Relaxed structures: HfAu2

Hydrostatic pressure was applied to HfAu2. The atoms and the lattice relaxed at each pressure.

HfAu2 (I4/mmm), relaxed in r2SCAN (VASP):
{"group": "I4/mmm", "cell": {"a": 3.55, "c": 8.697}, "sites": [["Au", "4e", 0, 0, 0.333], ["Hf", "2a", 0, 0, 0]]}

HfAu2 (I4/mmm), relaxed in WC (GPAW):
{"group": "I4/mmm", "cell": {"a": 3.542, "c": 8.701}, "sites": [["Au", "4e", 0, 0, 0.3327], ["Hf", "2a", 0, 0, 0]]}

HfAu2 (I4/mmm), at 3 GPa, relaxed in r2SCAN (VASP):
{"group": "I4/mmm", "cell": {"a": 3.527, "c": 8.664}, "sites": [["Au", "4e", 0, 0, 0.3328], ["Hf", "2a", 0, 0, 0]]}

HfAu2 (I4/mmm), at 3 GPa, relaxed in PBEsol (VASP):
{"group": "I4/mmm", "cell": {"a": 3.499, "c": 8.617}, "sites": [["Au", "4e", 0, 0, 0.3323], ["Hf", "2a", 0, 0, 0]]}

HfAu2 (I4/mmm), at 3 GPa, relaxed in WC (GPAW):
{"group": "I4/mmm", "cell": {"a": 3.519, "c": 8.669}, "sites": [["Au", "4e", 0, 0, 0.3326], ["Hf", "2a", 0, 0, 0]]}

HfAu2 (I4/mmm), at 6 GPa, relaxed in r2SCAN (VASP):
{"group": "I4/mmm", "cell": {"a": 3.506, "c": 8.633}, "sites": [["Au", "4e", 0, 0, 0.3327], ["Hf", "2a", 0, 0, 0]]}

HfAu2 (I4/mmm), at 6 GPa, relaxed in PBEsol (VASP):
{"group": "I4/mmm", "cell": {"a": 3.478, "c": 8.588}, "sites": [["Au", "4e", 0, 0, 0.3322], ["Hf", "2a", 0, 0, 0]]}

HfAu2 (I4/mmm), at 6 GPa, relaxed in WC (GPAW):
{"group": "I4/mmm", "cell": {"a": 3.499, "c": 8.639}, "sites": [["Au", "4e", 0, 0, 0.3325], ["Hf", "2a", 0, 0, 0]]}

HfAu2 (I4/mmm), at 9 GPa, relaxed in r2SCAN (VASP):
{"group": "I4/mmm", "cell": {"a": 3.487, "c": 8.604}, "sites": [["Au", "4e", 0, 0, 0.3326], ["Hf", "2a", 0, 0, 0]]}

HfAu2 (I4/mmm), at 9 GPa, relaxed in PBEsol (VASP):
{"group": "I4/mmm", "cell": {"a": 3.459, "c": 8.561}, "sites": [["Au", "4e", 0, 0, 0.3321], ["Hf", "2a", 0, 0, 0]]}

HfAu2 (I4/mmm), at 9 GPa, relaxed in WC (GPAW):
{"group": "I4/mmm", "cell": {"a": 3.479, "c": 8.611}, "sites": [["Au", "4e", 0, 0, 0.3324], ["Hf", "2a", 0, 0, 0]]}
